Relaxed structures: CdZn3Te4

Films of CdZn3Te4 with (010) faces were cut to different thicknesses. Each has the bulk's composition, and bare surfaces. Indices refer to the conventional cell of the ordered crystal (Cm). On the cubic axes of the simpler crystal in which Zn and Cd aren't told apart, (010) is of the type {110}. The in-plane lattice was held at the bulk's, and all atoms relaxed.

CdZn3Te4 (Cm), relaxed in HSE06:
{"group": "Cm", "cell": {"a": 14.657, "b": 4.412, "c": 7.664, "beta": 99.92}, "sites": [["Cd", "2a", 0.1265, 0, 0.3768], ["Te", "2a", 0.0562, 0.5, 0.1715], ["Te", "2a", 0.0614, 0, 0.7005], ["Te", "2a", 0.3099, 0.5, 0.936], ["Te", "2a", 0.322, 0, 0.4408], ["Zn", "2a", 0.125, 0.5, 0.8748], ["Zn", "2a", 0.3721, 0, 0.1196], ["Zn", "2a", 0.3769, 0.5, 0.6299]]}

CdZn3Te4 (Cm), relaxed in PBEsol:
{"group": "Cm", "cell": {"a": 14.473, "b": 4.356, "c": 7.567, "beta": 99.92}, "sites": [["Cd", "2a", 0.1268, 0, 0.3771], ["Te", "2a", 0.0558, 0.5, 0.1707], ["Te", "2a", 0.0613, 0, 0.7012], ["Te", "2a", 0.3097, 0.5, 0.936], ["Te", "2a", 0.3226, 0, 0.441], ["Zn", "2a", 0.1251, 0.5, 0.8746], ["Zn", "2a", 0.3719, 0, 0.1193], ["Zn", "2a", 0.3768, 0.5, 0.6303]]}

CdZn3Te4 (Cm), relaxed in r2SCAN:
{"group": "Cm", "cell": {"a": 14.6, "b": 4.392, "c": 7.635, "beta": 99.89}, "sites": [["Cd", "2a", 0.1268, 0, 0.377], ["Te", "2a", 0.0557, 0.5, 0.1704], ["Te", "2a", 0.0613, 0, 0.7014], ["Te", "2a", 0.3095, 0.5, 0.9358], ["Te", "2a", 0.3228, 0, 0.441], ["Zn", "2a", 0.1249, 0.5, 0.8748], ["Zn", "2a", 0.3719, 0, 0.1191], ["Zn", "2a", 0.377, 0.5, 0.6305]]}

The (010) surface of CdZn3Te4 (Cm), 4.4 Å film, relaxed in HSE06:
16
Lattice="7.6655 -0.0005 0 -2.5247 14.4282 0 0 0 15.177" pbc="T T F"
Te 4.038 2.693 6.22
Te 1.371 6.527 6.207
Te 4.144 13.68 6.219
Te -1.065 10.094 6.432
Zn 6.238 1.647 7.165
Cd 3.644 5.267 7.208
Zn 1.089 8.88 7.301
Zn -1.447 12.533 7.31
Zn 2.351 1.666 7.876
Zn -0.185 5.319 7.867
Zn 4.976 8.861 8.012
Cd 2.381 12.481 7.969
Te 0.197 2.88 8.745
Te 5.406 6.466 8.958
Te 2.776 9.907 8.957
Te 0.109 13.742 8.97

The (010) surface of CdZn3Te4 (Cm), 4.4 Å film, relaxed in PBEsol:
16
Lattice="7.568 -0.0002 0 -2.4921 14.2577 0 0 0 15.177" pbc="T T F"
Te 3.99 2.657 6.224
Te 1.351 6.453 6.207
Te 4.098 13.523 6.211
Te -1.051 9.978 6.426
Zn 6.161 1.624 7.181
Cd 3.594 5.203 7.229
Zn 1.072 8.776 7.309
Zn -1.43 12.385 7.319
Zn 2.318 1.647 7.868
Zn -0.184 5.256 7.859
Cd 2.348 12.331 7.948
Zn 4.915 8.753 7.996
Te 0.195 2.849 8.751
Te 5.344 6.394 8.966
Te 2.744 9.786 8.953
Te 0.105 13.582 8.97

The (010) surface of CdZn3Te4 (Cm), 4.4 Å film, relaxed in r2SCAN:
16
Lattice="7.6342 0.0022 0 -2.5094 14.3879 0 0 0 15.177" pbc="T T F"
Te 4.025 2.678 6.224
Te 1.363 6.519 6.208
Te 4.144 13.649 6.214
Te -1.056 10.073 6.45
Zn 6.214 1.638 7.167
Cd 3.625 5.249 7.225
Zn 1.083 8.854 7.31
Zn -1.44 12.501 7.322
Zn 2.338 1.66 7.867
Zn -0.185 5.307 7.855
Zn 4.959 8.832 8.011
Cd 2.371 12.443 7.952
Te 0.199 2.879 8.727
Te 5.399 6.455 8.963
Te 2.771 9.872 8.953
Te 0.109 13.712 8.969

The (010) surface of CdZn3Te4 (Cm), 6.5 Å film, relaxed in HSE06:
24
Lattice="7.6655 -0.0005 0 -2.5247 14.4282 0 0 0 17.3537" pbc="T T F"
Te 3.997 13.609 6.217
Te 3.898 2.558 6.345
Te 1.15 6.365 6.314
Te -1.253 9.974 6.367
Cd 3.629 5.263 6.853
Zn -1.446 12.5 6.945
Zn 6.257 1.652 6.972
Zn 1.025 8.873 6.975
Zn 2.764 1.927 8.677
Te 0.197 2.848 8.678
Zn 0.194 5.576 8.678
Te 5.343 6.493 8.677
Zn 5.342 9.178 8.678
Te 2.727 9.921 8.676
Cd 2.832 12.776 8.677
Te 0.121 13.663 8.677
Zn 6.256 1.651 10.383
Zn 1.025 8.874 10.379
Zn -1.446 12.5 10.409
Cd 3.626 5.262 10.497
Te 3.898 2.557 11.008
Te 1.151 6.366 11.04
Te -1.253 9.975 10.988
Te 3.996 13.609 11.136

The (010) surface of CdZn3Te4 (Cm), 6.5 Å film, relaxed in PBEsol:
24
Lattice="7.568 -0.0002 0 -2.4921 14.2577 0 0 0 17.3537" pbc="T T F"
Te 3.95 13.451 6.227
Te 1.118 6.293 6.329
Te 3.843 2.509 6.361
Te -1.242 9.853 6.382
Cd 3.561 5.185 6.912
Zn 6.173 1.625 7.026
Zn 1.005 8.766 7.031
Zn -1.435 12.345 6.996
Zn 2.737 1.915 8.677
Te 0.211 2.831 8.677
Zn 0.206 5.52 8.677
Te 5.289 6.426 8.677
Zn 5.291 9.077 8.676
Te 2.715 9.815 8.677
Cd 2.822 12.644 8.677
Te 0.134 13.515 8.677
Zn 6.173 1.626 10.328
Zn 1.004 8.766 10.323
Cd 3.562 5.186 10.443
Zn -1.435 12.345 10.358
Te 3.843 2.509 10.993
Te 1.118 6.292 11.025
Te -1.242 9.853 10.971
Te 3.95 13.452 11.127

The (010) surface of CdZn3Te4 (Cm), 6.5 Å film, relaxed in r2SCAN:
24
Lattice="7.6342 0.0022 0 -2.5094 14.3879 0 0 0 17.3537" pbc="T T F"
Te 4.001 13.583 6.215
Te 1.136 6.355 6.321
Te 3.885 2.538 6.355
Te -1.244 9.952 6.377
Cd 3.604 5.24 6.882
Zn 6.229 1.641 7.003
Zn 1.012 8.845 7.007
Zn -1.44 12.46 6.974
Zn 2.753 1.922 8.677
Te 0.201 2.848 8.677
Zn 0.199 5.567 8.677
Te 5.332 6.487 8.677
Zn 5.328 9.159 8.677
Te 2.724 9.894 8.677
Cd 2.844 12.751 8.677
Te 0.128 13.63 8.677
Zn 1.012 8.845 10.347
Zn 6.228 1.641 10.351
Zn -1.44 12.46 10.38
Cd 3.603 5.239 10.471
Te 3.885 2.538 10.998
Te 1.137 6.356 11.033
Te -1.244 9.953 10.977
Te 4.001 13.582 11.139

The (010) surface of CdZn3Te4 (Cm), 8.7 Å film, relaxed in HSE06:
32
Lattice="7.6655 -0.0005 0 -2.5247 14.4282 0 0 0 19.5303" pbc="T T F"
Te 4.023 13.621 6.112
Te 1.163 6.374 6.225
Te 3.868 2.545 6.305
Te -1.235 9.982 6.357
Zn 6.193 1.608 7.021
Cd 3.572 5.224 6.962
Zn -1.5 12.483 7.038
Zn 1 8.832 7.06
Cd 2.716 12.711 8.422
Zn 2.649 1.865 8.539
Zn 0.118 5.501 8.479
Zn 5.278 9.127 8.566
Te 0.12 2.812 8.708
Te 5.309 6.457 8.736
Te 2.692 9.886 8.743
Te 0.051 13.622 8.785
Te 1.313 6.408 10.745
Te 3.954 2.672 10.788
Te -1.142 10.026 10.823
Te 4.047 13.671 10.794
Zn 6.54 1.913 10.964
Zn 1.387 9.079 10.991
Cd 3.978 5.496 11.108
Zn -1.145 12.715 11.051
Zn 2.263 1.618 12.471
Zn -0.238 5.269 12.492
Zn 4.931 8.822 12.509
Cd 2.31 12.438 12.568
Te 0.027 2.768 13.174
Te 2.606 9.759 13.226
Te -0.099 13.588 13.305
Te 5.285 6.407 13.418

The (010) surface of CdZn3Te4 (Cm), 8.7 Å film, relaxed in PBEsol:
32
Lattice="7.568 -0.0002 0 -2.4921 14.2577 0 0 0 19.5303" pbc="T T F"
Te 3.976 13.464 6.129
Te 3.811 2.5 6.343
Te 1.135 6.297 6.25
Te -1.226 9.863 6.387
Cd 3.507 5.149 7.037
Zn 6.107 1.577 7.079
Zn 0.976 8.719 7.114
Zn -1.492 12.331 7.096
Cd 2.696 12.57 8.431
Zn 0.129 5.439 8.494
Zn 2.619 1.85 8.57
Zn 5.222 9.028 8.588
Te 0.125 2.786 8.726
Te 5.255 6.39 8.759
Te 2.668 9.773 8.755
Te 0.055 13.468 8.808
Te 1.302 6.339 10.723
Te 3.914 2.644 10.775
Te -1.121 9.914 10.804
Te 4.009 13.519 10.772
Zn 6.468 1.899 10.943
Zn 1.373 8.979 10.961
Zn -1.117 12.568 11.036
Cd 3.942 5.442 11.099
Zn 2.222 1.59 12.416
Zn -0.246 5.202 12.435
Zn 4.861 8.706 12.451
Cd 2.261 12.277 12.494
Te 0.02 2.734 13.143
Te 2.564 9.628 13.187
Te -0.111 13.426 13.28
Te 5.222 6.335 13.401

The (010) surface of CdZn3Te4 (Cm), 8.7 Å film, relaxed in r2SCAN:
32
Lattice="7.6342 0.0022 0 -2.5094 14.3879 0 0 0 19.5303" pbc="T T F"
Te 4.03 13.595 6.109
Te 1.148 6.361 6.235
Te 3.851 2.524 6.327
Te -1.228 9.96 6.379
Zn 6.165 1.595 7.046
Cd 3.543 5.198 7
Zn 0.987 8.801 7.087
Zn -1.495 12.447 7.067
Cd 2.722 12.683 8.418
Zn 0.123 5.49 8.486
Zn 2.639 1.861 8.558
Zn 5.266 9.11 8.584
Te 0.122 2.81 8.704
Te 5.299 6.451 8.743
Te 2.687 9.857 8.741
Te 0.055 13.588 8.793
Te 1.31 6.394 10.738
Te 3.942 2.663 10.789
Te -1.133 10.004 10.826
Te 4.044 13.645 10.788
Zn 6.52 1.916 10.946
Zn 1.384 9.055 10.973
Zn -1.132 12.684 11.044
Cd 3.977 5.489 11.113
Zn 2.242 1.607 12.443
Zn -0.24 5.253 12.463
Zn 4.91 8.789 12.484
Cd 2.288 12.392 12.53
Te 0.026 2.766 13.151
Te 2.596 9.718 13.204
Te -0.107 13.555 13.295
Te 5.284 6.401 13.422

The (010) surface of CdZn3Te4 (Cm), 10.9 Å film, relaxed in HSE06:
40
Lattice="7.6655 -0.0005 0 -2.5247 14.4282 0 0 0 21.7069" pbc="T T F"
Te 3.977 13.602 6.124
Te 3.847 2.51 6.326
Te 1.112 6.342 6.258
Te -1.277 9.959 6.351
Cd 3.546 5.2 6.874
Zn 6.188 1.598 7.008
Zn 0.967 8.819 7.02
Zn -1.522 12.47 6.972
Cd 2.719 12.706 8.482
Zn 2.657 1.859 8.598
Zn 0.109 5.5 8.559
Te 5.297 6.458 8.608
Zn 5.259 9.125 8.592
Te 0.126 2.807 8.682
Te 2.672 9.874 8.687
Te 0.047 13.616 8.688
Zn 6.519 1.887 10.853
Te 3.927 2.633 10.853
Cd 3.917 5.47 10.853
Te 1.237 6.381 10.853
Zn 1.33 9.062 10.853
Te -1.2 9.993 10.853
Zn -1.165 12.672 10.853
Te 4.022 13.643 10.853
Te 0.126 2.807 13.025
Te 2.672 9.874 13.02
Te 0.047 13.616 13.019
Zn 2.657 1.859 13.109
Zn 0.109 5.5 13.148
Te 5.297 6.458 13.099
Zn 5.259 9.125 13.114
Cd 2.719 12.706 13.225
Zn 6.188 1.598 14.698
Zn 0.967 8.819 14.687
Zn -1.522 12.47 14.735
Cd 3.546 5.2 14.833
Te 3.847 2.51 15.381
Te 1.112 6.342 15.448
Te -1.277 9.959 15.356
Te 3.977 13.602 15.583

The (010) surface of CdZn3Te4 (Cm), 10.9 Å film, relaxed in PBEsol:
40
Lattice="7.568 -0.0002 0 -2.4921 14.2577 0 0 0 21.7069" pbc="T T F"
Te 3.927 13.444 6.158
Te 1.08 6.265 6.303
Te 3.791 2.462 6.375
Te -1.269 9.838 6.398
Cd 3.48 5.123 6.959
Zn -1.515 12.316 7.043
Zn 6.104 1.569 7.083
Zn 0.944 8.708 7.096
Cd 2.7 12.566 8.508
Zn 2.625 1.842 8.634
Zn 0.116 5.439 8.592
Te 5.239 6.39 8.637
Zn 5.2 9.023 8.627
Te 0.132 2.782 8.715
Te 2.648 9.762 8.718
Te 0.052 13.462 8.718
Zn 6.441 1.872 10.853
Te 3.882 2.598 10.853
Cd 3.868 5.405 10.853
Te 1.218 6.313 10.853
Zn 1.317 8.961 10.853
Te -1.179 9.879 10.854
Zn -1.141 12.52 10.853
Te 3.984 13.491 10.853
Te 0.132 2.782 12.992
Te 2.648 9.762 12.989
Te 0.052 13.462 12.988
Zn 2.625 1.842 13.073
Zn 0.116 5.439 13.115
Te 5.239 6.39 13.069
Zn 5.2 9.023 13.08
Cd 2.7 12.566 13.199
Zn 6.104 1.569 14.624
Zn 0.944 8.708 14.611
Cd 3.48 5.123 14.748
Zn -1.515 12.316 14.664
Te 3.791 2.462 15.332
Te -1.269 9.838 15.309
Te 1.08 6.265 15.404
Te 3.927 13.444 15.549

The (010) surface of CdZn3Te4 (Cm), 10.9 Å film, relaxed in r2SCAN:
40
Lattice="7.6342 0.0022 0 -2.5094 14.3879 0 0 0 21.7069" pbc="T T F"
Te 3.981 13.575 6.129
Te 3.832 2.489 6.35
Te 1.098 6.33 6.276
Te -1.269 9.937 6.376
Cd 3.519 5.174 6.915
Zn 6.16 1.585 7.045
Zn -1.518 12.431 7.008
Zn 0.954 8.789 7.058
Cd 2.724 12.676 8.486
Zn 2.644 1.852 8.614
Zn 0.113 5.488 8.571
Te 5.285 6.451 8.616
Zn 5.244 9.105 8.608
Te 0.127 2.805 8.691
Te 2.666 9.844 8.697
Te 0.051 13.581 8.699
Zn 6.498 1.89 10.853
Te 3.914 2.62 10.853
Cd 3.905 5.456 10.853
Te 1.228 6.368 10.853
Zn 1.327 9.038 10.853
Te -1.189 9.972 10.853
Zn -1.15 12.637 10.853
Te 4.023 13.617 10.853
Te 0.127 2.805 13.016
Te 2.666 9.844 13.01
Te 0.051 13.581 13.008
Zn 2.644 1.852 13.093
Zn 0.113 5.488 13.136
Te 5.285 6.451 13.091
Zn 5.244 9.105 13.099
Cd 2.724 12.676 13.221
Zn 0.954 8.789 14.649
Zn 6.16 1.585 14.662
Zn -1.518 12.431 14.699
Cd 3.519 5.174 14.792
Te -1.269 9.937 15.331
Te 3.832 2.489 15.357
Te 1.098 6.33 15.431
Te 3.981 13.575 15.578
